Monoclinic K2H4CO from first principles

K2H4CO was built from Rb2H4CO (Pm; itself made from RbH2N by substitution) by replacing Rb by K.

How was it computed?
The geometry is from PBE (our DFT code, 420 eV cutoff) under symmetry constraints. Single-point runs followed with the hybrid PBE0@PBE (GPAW).

Computing times, on virtual CPUs of a shared Intel Xeon (Granite Rapids) server
Method | k-points | One run
PBE (our DFT code) | 5×6×4 | 26 s on 1 CPU
r2SCAN+D3(BJ) (our DFT code) | 5×6×4 | 23 s on 1 CPU
PBE0@PBE (GPAW) | 3×3×3 | not given
One run is the wall time to compute the 8-atom cell from scratch, at fixed geometry with those k-points, plus any analysis of its bands, orbitals and charges, which differs between methods.

A machine-learned potential finds that this structure, once disturbed, distorts and gains at least 226 meV per atom. The PBE0@PBE k-mesh misses a band edge, which was reached by a step of 0.08 eV along the PBE bands. The formation energy's elemental references include diamond-cubic C.

What does the calculation predict?
Band gap (eV): PBE gives 0.77, PBE0@PBE gives 2.31
Formation energy (eV/atom): PBE gives −0.338
Volume per atom (Å³): PBE gives 13.76
Harmonic-mean electron mass (m_e): PBE gives 0.375

In PBE the gap is indirect; the valence edge is mainly C p. r2SCAN+D3(BJ) in our DFT code disagrees on the volume per atom, giving 12.58 Å³. The machine-learned potential SevenNet-0 has no result, as it relaxes the crystal to another structure.

What is known of its stability?
At 0 K, PBE finds it unstable, with imaginary vibration at the zone centre (down to 207i cm⁻¹).

Where are the atoms?
The crystal is monoclinic (Pm). Its primitive cell in JSON:
{"lattice_angstrom": [[4.8467, 0.0, -0.3668], [0.0, 4.1638, 0.0], [-1.4799, 0.0, 5.5655]], "species": ["H", "H", "H", "H", "C", "O", "K", "K"], "fractional": [[0.3113, 0.2098, 0.8226], [0.6241, 0.6983, 0.1239], [0.6241, 0.3017, 0.1239], [0.3113, 0.7902, 0.8226], [0.4651, 0.0, 0.8726], [0.723, 0.5, 0.2274], [0.1523, 0.0, 0.2839], [0.7888, 0.5, 0.723]]}